Relaxed structures: LiNbO2

Hydrostatic pressure was applied to LiNbO2. The atoms and the lattice relaxed at each pressure.

LiNbO2 (P3m1), unstable to distortion according to a learned potential, relaxed in PBE+D3(BJ) (VASP):
{"group": "P3m1", "cell": {"a": 2.887, "c": 21.561}, "sites": [["Li", "1a", 0, 0, 0.2477], ["Li", "1a", 0, 0, 0.4875], ["Li", "1a", 0, 0, 0.9942], ["Li", "1b", "1/3", "2/3", 0.9053], ["Nb", "1a", 0, 0, 0.7572], ["Nb", "1b", "1/3", "2/3", 0.3703], ["Nb", "1c", "2/3", "1/3", 0.1305], ["Nb", "1c", "2/3", "1/3", 0.6103], ["O", "1b", "1/3", "2/3", 0.073], ["O", "1b", "1/3", "2/3", 0.1927], ["O", "1b", "1/3", "2/3", 0.5491], ["O", "1b", "1/3", "2/3", 0.6735], ["O", "1c", "2/3", "1/3", 0.3094], ["O", "1c", "2/3", "1/3", 0.4327], ["O", "1c", "2/3", "1/3", 0.8169], ["O", "1c", "2/3", "1/3", 0.9495]]}

LiNbO2 (P3m1), at 2 GPa, relaxed in PBE+D3(BJ) (VASP):
{"group": "P3m1", "cell": {"a": 2.876, "c": 21.378}, "sites": [["Li", "1a", 0, 0, 0.2473], ["Li", "1a", 0, 0, 0.4876], ["Li", "1a", 0, 0, 0.9946], ["Li", "1b", "1/3", "2/3", 0.9045], ["Nb", "1a", 0, 0, 0.7584], ["Nb", "1b", "1/3", "2/3", 0.3701], ["Nb", "1c", "2/3", "1/3", 0.1298], ["Nb", "1c", "2/3", "1/3", 0.6106], ["O", "1b", "1/3", "2/3", 0.0715], ["O", "1b", "1/3", "2/3", 0.1924], ["O", "1b", "1/3", "2/3", 0.5488], ["O", "1b", "1/3", "2/3", 0.6744], ["O", "1c", "2/3", "1/3", 0.3087], ["O", "1c", "2/3", "1/3", 0.4329], ["O", "1c", "2/3", "1/3", 0.8188], ["O", "1c", "2/3", "1/3", 0.9495]]}

LiNbO2 (P3m1), at 4 GPa, relaxed in PBE+D3(BJ) (VASP):
{"group": "P3m1", "cell": {"a": 2.867, "c": 21.213}, "sites": [["Li", "1a", 0, 0, 0.2469], ["Li", "1a", 0, 0, 0.4878], ["Li", "1a", 0, 0, 0.9949], ["Li", "1b", "1/3", "2/3", 0.9041], ["Nb", "1a", 0, 0, 0.7591], ["Nb", "1b", "1/3", "2/3", 0.3698], ["Nb", "1c", "2/3", "1/3", 0.129], ["Nb", "1c", "2/3", "1/3", 0.6111], ["O", "1b", "1/3", "2/3", 0.0702], ["O", "1b", "1/3", "2/3", 0.1921], ["O", "1b", "1/3", "2/3", 0.5488], ["O", "1b", "1/3", "2/3", 0.6755], ["O", "1c", "2/3", "1/3", 0.308], ["O", "1c", "2/3", "1/3", 0.4331], ["O", "1c", "2/3", "1/3", 0.8201], ["O", "1c", "2/3", "1/3", 0.9495]]}

LiNbO2 (P3m1), at 6 GPa, relaxed in PBE+D3(BJ) (VASP):
{"group": "P3m1", "cell": {"a": 2.858, "c": 21.067}, "sites": [["Li", "1a", 0, 0, 0.2466], ["Li", "1a", 0, 0, 0.4879], ["Li", "1a", 0, 0, 0.9951], ["Li", "1b", "1/3", "2/3", 0.9037], ["Nb", "1a", 0, 0, 0.7598], ["Nb", "1b", "1/3", "2/3", 0.3697], ["Nb", "1c", "2/3", "1/3", 0.1284], ["Nb", "1c", "2/3", "1/3", 0.6113], ["O", "1b", "1/3", "2/3", 0.0691], ["O", "1b", "1/3", "2/3", 0.1919], ["O", "1b", "1/3", "2/3", 0.5486], ["O", "1b", "1/3", "2/3", 0.6764], ["O", "1c", "2/3", "1/3", 0.3073], ["O", "1c", "2/3", "1/3", 0.4334], ["O", "1c", "2/3", "1/3", 0.8212], ["O", "1c", "2/3", "1/3", 0.9495]]}
